Relaxed structures: Zr3VO

In Zr3VO, the spins of the V atoms were started parallel, alternating in sign from one plane of V to the next, or absent. The atoms, the lattice and the sizes of the moments relaxed in each state.

Zr3VO (Cmcm), spins ferromagnetic, relaxed in r2SCAN (VASP):
{"group": "Cmcm", "cell": {"a": 3.302, "b": 11.744, "c": 8.92}, "sites": [["O", "4a", 0, 0, 0], ["V", "4c", 0, 0.2602, 0.25], ["Zr", "4c", 0, 0.0441, 0.75], ["Zr", "8f", 0, 0.3642, 0.547]]}

Zr3VO (Cmcm), spins ferromagnetic, relaxed in PBEsol (VASP):
{"group": "Cmcm", "cell": {"a": 3.274, "b": 11.544, "c": 8.765}, "sites": [["O", "4a", 0, 0, 0], ["V", "4c", 0, 0.2627, 0.25], ["Zr", "4c", 0, 0.0437, 0.75], ["Zr", "8f", 0, 0.3637, 0.5447]]}

Zr3VO (Cmcm), spins alternating (001) planes, relaxed in r2SCAN (VASP):
{"group": "Cmcm", "cell": {"a": 3.305, "b": 11.612, "c": 8.987}, "sites": [["O", "4a", 0, 0, 0], ["V", "4c", 0, 0.2579, 0.75], ["Zr", "4c", 0, 0.0462, 0.25], ["Zr", "8f", 0, 0.3638, 0.0479]]}

Zr3VO (Cmcm), spins alternating (001) planes, relaxed in PBEsol (VASP):
{"group": "Cmcm", "cell": {"a": 3.267, "b": 11.547, "c": 8.761}, "sites": [["O", "4b", 0, 0.5, 0], ["V", "4c", 0, 0.2373, 0.75], ["Zr", "4c", 0, 0.4562, 0.25], ["Zr", "8f", 0, 0.1364, 0.0445]]}

Zr3VO (Cmcm), no spin, relaxed in r2SCAN (VASP):
{"group": "Cmcm", "cell": {"a": 3.296, "b": 11.678, "c": 8.823}, "sites": [["O", "4a", 0, 0, 0], ["V", "4c", 0, 0.2659, 0.25], ["Zr", "4c", 0, 0.0467, 0.75], ["Zr", "8f", 0, 0.3629, 0.548]]}

Zr3VO (Cmcm), no spin, relaxed in PBEsol (VASP):
{"group": "Cmcm", "cell": {"a": 3.286, "b": 11.49, "c": 8.718}, "sites": [["O", "4a", 0, 0, 0], ["V", "4c", 0, 0.2642, 0.25], ["Zr", "4c", 0, 0.046, 0.75], ["Zr", "8f", 0, 0.3633, 0.5465]]}
